Computed properties of Co6Pt2Ni (C2/m)

The starting structure is a calculated one from the Alexandria database (agm005671597).

Method
Structure relaxed by PBEsol in the program VASP. Also run on that structure: r2SCAN (VASP). Relaxed separately: the machine-learned potential PET-OMat-S.

Computing times, on virtual CPUs of a shared AMD EPYC server
Method | k-points | One run
PBEsol (VASP) | 10×10×6 | not given
r2SCAN (VASP) | 10×10×6 | not given
PET-OMat-S | n/a | under 1 s on 1 CPU
PBEsol+DMFT (w2dynamics) | 10×10×6 | 12 min on 16 CPUs
One run is the wall time to compute the 9-atom cell from scratch, at fixed geometry with those k-points, plus any analysis of its bands, orbitals and charges, which differs between methods. DMFT's k-points and times are for primitive cells, which can have fewer atoms, and one run covers its bands and all the iterations of its loop.

The density of states is a broadened average over interpolated bands, and can be 20% or more from the value at the Fermi level itself. The spins were started parallel, and another order may lie lower.

Properties
Property | PBEsol | PET-OMat-S | r2SCAN
Formation energy (eV/atom) | −0.037 | −0.051 | n/a
Spin moment per atom (μB) | 1.28 | n/a | 1.40
Volume per atom (Å³) | 11.54 | 12.02 | n/a
Bulk modulus (GPa) | n/a | 162 | n/a
Density of states within 0.4 eV of E_F (states/eV per atom) | 1.13 | n/a | 0.87

It has no band gap in PBEsol, and the states at the Fermi level are mainly Co d. Dynamical mean-field theory (PBEsol+DMFT in w2dynamics; U = 7.3 eV and J = 0.88 eV on Co d; U = 8.5 eV and J = 0.93 eV on Ni d) describes the paramagnet at 600 K. Such results depend on U and J. The paramagnet is a Fermi liquid. It has a mass enhancement of 2.3 and unscreened d moments of up to 0.9 μB.

Stability
At 0 K, PET-OMat-S finds no imaginary vibration in a supercell of 72 atoms.

Structure
data_Co6Pt2Ni
_symmetry_space_group_name_H-M 'C2/m'
_symmetry_Int_Tables_number 12
_cell_length_a 10.74
_cell_length_b 3.579
_cell_length_c 5.695
_cell_angle_alpha 90
_cell_angle_beta 108.34
_cell_angle_gamma 90
loop_
_atom_site_label
_atom_site_fract_x
_atom_site_fract_y
_atom_site_fract_z
Co1 0.1201 0 0.6757
Co2 0.2257 0 0.3278
Co3 0.6735 0 0.0005
Ni1 0 0 0
Pt1 0.5576 0 0.3269